Relaxed structures: Pd3Au2Al

One point defect at a time was put into Pd3Au2Al: Al vacancy; Au vacancy (site 3 of 3). The perfect cell has 36 atoms. Its lattice was held, and the atoms relaxed.

Pd3Au2Al (C2/m), relaxed in r2SCAN:
{"group": "C2/m", "cell": {"a": 4.172, "b": 12.542, "c": 7.121, "beta": 90.0}, "sites": [["Al", "4h", 0, 0.1586, 0.5], ["Au", "2b", 0, 0.5, 0], ["Au", "2d", 0, 0.5, 0.5], ["Au", "4g", 0, 0.1676, 0], ["Pd", "4i", 0.0002, 0, 0.7408], ["Pd", "8j", 0.0004, 0.3252, 0.7203]]}

Pd3Au2Al (C2/m), relaxed in PBEsol:
{"group": "C2/m", "cell": {"a": 4.131, "b": 12.419, "c": 7.101, "beta": 90.0}, "sites": [["Al", "4h", 0, 0.1582, 0.5], ["Au", "2b", 0, 0.5, 0], ["Au", "2d", 0, 0.5, 0.5], ["Au", "4g", 0, 0.1677, 0], ["Pd", "4i", 0.0001, 0, 0.2573], ["Pd", "8j", 0.0003, 0.326, 0.277]]}

A neutral Al vacancy in Pd3Au2Al (C2/m), 36-atom cell, relaxed in r2SCAN:
35
Lattice="4.1717 0 -7.121 -6.2576 -6.271 0 -6.2576 6.271 0" pbc="T T T"
Au -2.082 -4.167 -7.115
Au -6.239 0.003 -7.068
Au -2.081 4.154 -7.109
Pd -0.02 -0.039 -5.347
Pd -4.162 -4.069 -5.152
Pd -8.368 -0.006 -5.237
Pd -4.129 -0.003 -5.221
Pd -6.257 -2.205 -5.127
Pd -2.096 -2.169 -5.108
Pd -6.26 2.212 -5.087
Pd -2.094 2.181 -5.149
Pd -4.163 4.086 -5.116
Al -8.294 -2.056 -3.569
Al -4.221 -2.056 -3.552
Al 0 -1.921 -3.561
Au -6.258 -0.016 -3.561
Au 1.995 0.046 -3.58
Al -8.388 1.999 -3.562
Al -4.127 1.999 -3.559
Au -1.995 0.046 -3.541
Pd -4.164 -4.09 -1.972
Pd -6.258 -2.205 -1.994
Pd -2.094 -2.185 -2.005
Pd -6.255 2.212 -2.034
Pd -2.095 2.202 -1.969
Pd -4.161 4.102 -2.013
Pd -8.387 -0.003 -1.9
Pd -4.148 -0.006 -1.884
Pd 0.02 -0.039 -1.774
Au -6.277 0.003 -0.053
Au -8.343 -2.081 0
Au -4.177 -2.117 -0.012
Au -2.086 0.012 0
Au -8.343 2.089 0
Au -4.175 2.104 -0.006

A neutral Al vacancy in Pd3Au2Al (C2/m), 36-atom cell, relaxed in PBEsol:
35
Lattice="4.1306 0 -7.1011 -6.1959 -6.2094 0 -6.1959 6.2094 0" pbc="T T T"
Au -2.063 -4.127 -7.087
Au 0 -2.087 -7.094
Au -6.187 0.004 -7.068
Pd -0.011 -0.011 -5.31
Pd -4.136 -4.046 -5.152
Pd -6.2 -2.168 -5.152
Pd -8.279 -0.011 -5.243
Pd -4.103 -0.003 -5.237
Pd -2.065 2.152 -5.159
Pd -2.078 -2.144 -5.111
Pd -6.196 2.172 -5.094
Pd -4.119 4.056 -5.116
Al -8.201 -2.034 -3.553
Al 0 -1.909 -3.551
Au -6.196 -0.024 -3.551
Au 2.001 0.043 -3.56
Al -8.305 1.969 -3.552
Al -4.191 -2.034 -3.548
Au -2.001 0.043 -3.541
Al -4.087 1.969 -3.549
Pd -2.077 -2.154 -1.985
Pd -6.196 2.172 -2.007
Pd -4.118 4.065 -1.99
Pd -4.131 -4.058 -1.942
Pd -6.192 -2.168 -1.949
Pd -8.289 -0.003 -1.864
Pd -4.113 -0.011 -1.858
Pd -2.06 2.164 -1.949
Pd 0.011 -0.011 -1.791
Au -8.261 -2.069 0
Au -6.205 0.004 -0.034
Au -2.065 0.008 0
Au -8.261 2.078 0
Au -4.133 2.082 -0.014
Au -6.196 4.123 -0.007

A neutral Au vacancy (site 3 of 3) in Pd3Au2Al (C2/m), 36-atom cell, relaxed in r2SCAN:
35
Lattice="4.1717 0 -7.121 -6.2576 -6.271 0 -6.2576 6.271 0" pbc="T T T"
Au -2.096 -4.176 -7.11
Au 2.074 0.043 -7.102
Pd -8.339 -0.023 -5.263
Pd -4.165 -0.021 -5.296
Pd -0.011 0.074 -5.316
Pd -2.089 2.175 -5.152
Pd -4.162 4.081 -5.155
Pd -4.171 -4.074 -5.115
Pd -6.26 -2.223 -5.123
Pd -2.098 -2.182 -5.149
Pd -6.258 2.194 -5.139
Al -8.343 -2.016 -3.561
Al -0.001 -1.956 -3.599
Au -6.235 -0.005 -3.556
Au -2.086 -0.001 -3.561
Au 2.063 -0.005 -3.565
Al -8.343 1.998 -3.561
Al -4.161 1.987 -3.565
Al -0.01 1.987 -3.556
Al -4.171 -1.956 -3.522
Pd -4.172 -4.077 -1.982
Pd -6.267 -2.19 -1.966
Pd -2.074 -2.182 -1.972
Pd -6.258 2.197 -2.006
Pd -2.083 2.175 -1.969
Pd -4.17 4.048 -1.998
Pd -8.348 -0.023 -1.858
Pd -0.006 -0.021 -1.825
Pd -4.16 0.074 -1.805
Au -8.411 -2.157 0.001
Au -4.172 -2.069 0
Au -10.429 -0.026 0
Au -6.246 0.043 -0.019
Au -8.333 2.095 -0.011
Au -6.19 4.114 -0.001

A neutral Au vacancy (site 3 of 3) in Pd3Au2Al (C2/m), 36-atom cell, relaxed in PBEsol:
35
Lattice="4.1306 0 -7.1011 -6.1959 -6.2094 0 -6.1959 6.2094 0" pbc="T T T"
Au -2.075 -4.134 -7.09
Au -4.192 -2.132 -7.099
Au 2.06 0.033 -7.084
Pd -8.255 -0.022 -5.262
Pd -4.127 -0.019 -5.291
Pd -0.01 0.076 -5.318
Pd -2.078 -2.149 -5.154
Pd -2.066 2.144 -5.162
Pd -4.12 4.051 -5.161
Pd -4.131 -4.045 -5.122
Pd -6.197 -2.193 -5.131
Pd -6.195 2.163 -5.143
Al -8.261 -1.992 -3.551
Al 0 -1.931 -3.59
Au -2.065 0.001 -3.551
Au 2.045 -0.007 -3.557
Al -8.261 1.973 -3.551
Al -4.118 1.963 -3.555
Al -4.131 -1.931 -3.511
Au -6.175 -0.007 -3.545
Al -0.012 1.963 -3.546
Pd -4.132 -4.047 -1.958
Pd -6.195 2.164 -1.979
Pd -4.13 4.016 -1.97
Pd -6.207 -2.158 -1.94
Pd -2.053 -2.149 -1.947
Pd -2.065 2.144 -1.939
Pd -8.268 -0.022 -1.839
Pd -0.004 -0.019 -1.81
Pd -4.12 0.076 -1.783
Au -4.131 -2.05 0
Au -10.327 -0.025 0
Au -6.191 0.033 -0.017
Au -8.252 2.075 -0.011
Au -6.135 4.078 -0.002
